Relaxed structures: ZrTa2SiC4

In ZrTa2SiC4, every Zr atom was replaced by Nb or Hf. Each began in the structure of ZrTa2SiC4, and the atoms and the lattice relaxed within its symmetry.

ZrTa2SiC4 (P3m1), relaxed in r2SCAN-L (VASP):
{"group": "P3m1", "cell": {"a": 3.361, "c": 11.231}, "sites": [["C", "1a", 0, 0, 0.7669], ["C", "1b", "1/3", "2/3", 0.5202], ["C", "1b", "1/3", "2/3", 0.9786], ["C", "1c", "2/3", "1/3", 0.2368], ["Si", "1a", 0, 0, 0.9369], ["Ta", "1b", "1/3", "2/3", 0.1748], ["Ta", "1b", "1/3", "2/3", 0.6996], ["Zr", "1c", "2/3", "1/3", 0.4383]]}

ZrTa2SiC4 (P3m1), relaxed in LAK (VASP):
{"group": "P3m1", "cell": {"a": 3.38, "c": 11.267}, "sites": [["C", "1a", 0, 0, 0.7665], ["C", "1b", "1/3", "2/3", 0.5203], ["C", "1b", "1/3", "2/3", 0.9775], ["C", "1c", "2/3", "1/3", 0.237], ["Si", "1a", 0, 0, 0.9369], ["Ta", "1b", "1/3", "2/3", 0.1742], ["Ta", "1b", "1/3", "2/3", 0.7002], ["Zr", "1c", "2/3", "1/3", 0.4394]]}

ZrTa2SiC4 (P3m1), relaxed in HSE06 (our DFT code):
{"group": "P3m1", "cell": {"a": 3.358, "c": 11.106}, "sites": [["C", "1a", 0, 0, 0.7649], ["C", "1b", "1/3", "2/3", 0.519], ["C", "1b", "1/3", "2/3", 0.9776], ["C", "1c", "2/3", "1/3", 0.2373], ["Si", "1a", 0, 0, 0.937], ["Ta", "1b", "1/3", "2/3", 0.1755], ["Ta", "1b", "1/3", "2/3", 0.7003], ["Zr", "1c", "2/3", "1/3", 0.4403]]}

ZrTa2SiC4 (P3m1), relaxed in HISS (our DFT code):
{"group": "P3m1", "cell": {"a": 3.351, "c": 11.069}, "sites": [["C", "1a", 0, 0, 0.7648], ["C", "1b", "1/3", "2/3", 0.5192], ["C", "1b", "1/3", "2/3", 0.9773], ["C", "1c", "2/3", "1/3", 0.2374], ["Si", "1a", 0, 0, 0.9365], ["Ta", "1b", "1/3", "2/3", 0.1753], ["Ta", "1b", "1/3", "2/3", 0.7005], ["Zr", "1c", "2/3", "1/3", 0.441]]}

NbTa2SiC4 (P3m1), relaxed in PBEsol (our DFT code):
{"group": "P3m1", "cell": {"a": 3.281, "c": 11.119}, "sites": [["C", "1a", 0, 0, 0.7668], ["C", "1b", "1/3", "2/3", 0.5112], ["C", "1b", "1/3", "2/3", 0.984], ["C", "1c", "2/3", "1/3", 0.2443], ["Nb", "1c", "2/3", "1/3", 0.4327], ["Si", "1a", 0, 0, 0.9393], ["Ta", "1b", "1/3", "2/3", 0.18], ["Ta", "1b", "1/3", "2/3", 0.6937]]}

NbTa2SiC4 (P3m1), relaxed in LAK (VASP):
{"group": "P3m1", "cell": {"a": 3.322, "c": 11.288}, "sites": [["C", "1a", 0, 0, 0.7679], ["C", "1b", "1/3", "2/3", 0.514], ["C", "1b", "1/3", "2/3", 0.9828], ["C", "1c", "2/3", "1/3", 0.2426], ["Nb", "1c", "2/3", "1/3", 0.4336], ["Si", "1a", 0, 0, 0.9377], ["Ta", "1b", "1/3", "2/3", 0.1785], ["Ta", "1b", "1/3", "2/3", 0.6948]]}

NbTa2SiC4 (P3m1), relaxed in HSE06 (our DFT code):
{"group": "P3m1", "cell": {"a": 3.288, "c": 11.134}, "sites": [["C", "1a", 0, 0, 0.7663], ["C", "1b", "1/3", "2/3", 0.5112], ["C", "1b", "1/3", "2/3", 0.9836], ["C", "1c", "2/3", "1/3", 0.245], ["Nb", "1c", "2/3", "1/3", 0.4335], ["Si", "1a", 0, 0, 0.9386], ["Ta", "1b", "1/3", "2/3", 0.1803], ["Ta", "1b", "1/3", "2/3", 0.6936]]}

HfTa2SiC4 (P3m1), relaxed in PBEsol (our DFT code) (doubtful: two programs disagree under PBEsol):
{"group": "P3m1", "cell": {"a": 3.344, "c": 11.015}, "sites": [["C", "1a", 0, 0, 0.765], ["C", "1b", "1/3", "2/3", 0.5162], ["C", "1b", "1/3", "2/3", 0.9783], ["C", "1c", "2/3", "1/3", 0.2392], ["Hf", "1c", "2/3", "1/3", 0.4389], ["Si", "1a", 0, 0, 0.9384], ["Ta", "1b", "1/3", "2/3", 0.1767], ["Ta", "1b", "1/3", "2/3", 0.6993]]}

HfTa2SiC4 (P3m1), relaxed in r2SCAN-L (VASP):
{"group": "P3m1", "cell": {"a": 3.359, "c": 11.137}, "sites": [["C", "1a", 0, 0, 0.7656], ["C", "1b", "1/3", "2/3", 0.5158], ["C", "1b", "1/3", "2/3", 0.9792], ["C", "1c", "2/3", "1/3", 0.24], ["Hf", "1c", "2/3", "1/3", 0.4394], ["Si", "1a", 0, 0, 0.937], ["Ta", "1b", "1/3", "2/3", 0.1768], ["Ta", "1b", "1/3", "2/3", 0.6981]]}

HfTa2SiC4 (P3m1), relaxed in LAK (VASP):
{"group": "P3m1", "cell": {"a": 3.377, "c": 11.174}, "sites": [["C", "1a", 0, 0, 0.7654], ["C", "1b", "1/3", "2/3", 0.5156], ["C", "1b", "1/3", "2/3", 0.9785], ["C", "1c", "2/3", "1/3", 0.2405], ["Hf", "1c", "2/3", "1/3", 0.4403], ["Si", "1a", 0, 0, 0.937], ["Ta", "1b", "1/3", "2/3", 0.1764], ["Ta", "1b", "1/3", "2/3", 0.6982]]}

HfTa2SiC4 (P3m1), relaxed in HSE06 (our DFT code):
{"group": "P3m1", "cell": {"a": 3.355, "c": 11.06}, "sites": [["C", "1a", 0, 0, 0.7644], ["C", "1b", "1/3", "2/3", 0.5166], ["C", "1b", "1/3", "2/3", 0.9782], ["C", "1c", "2/3", "1/3", 0.2393], ["Hf", "1c", "2/3", "1/3", 0.4403], ["Si", "1a", 0, 0, 0.9371], ["Ta", "1b", "1/3", "2/3", 0.1766], ["Ta", "1b", "1/3", "2/3", 0.6994]]}

HfTa2SiC4 (P3m1), relaxed in HISS (our DFT code):
{"group": "P3m1", "cell": {"a": 3.345, "c": 11.025}, "sites": [["C", "1a", 0, 0, 0.7642], ["C", "1b", "1/3", "2/3", 0.5167], ["C", "1b", "1/3", "2/3", 0.9779], ["C", "1c", "2/3", "1/3", 0.2396], ["Hf", "1c", "2/3", "1/3", 0.4408], ["Si", "1a", 0, 0, 0.9367], ["Ta", "1b", "1/3", "2/3", 0.1765], ["Ta", "1b", "1/3", "2/3", 0.6996]]}
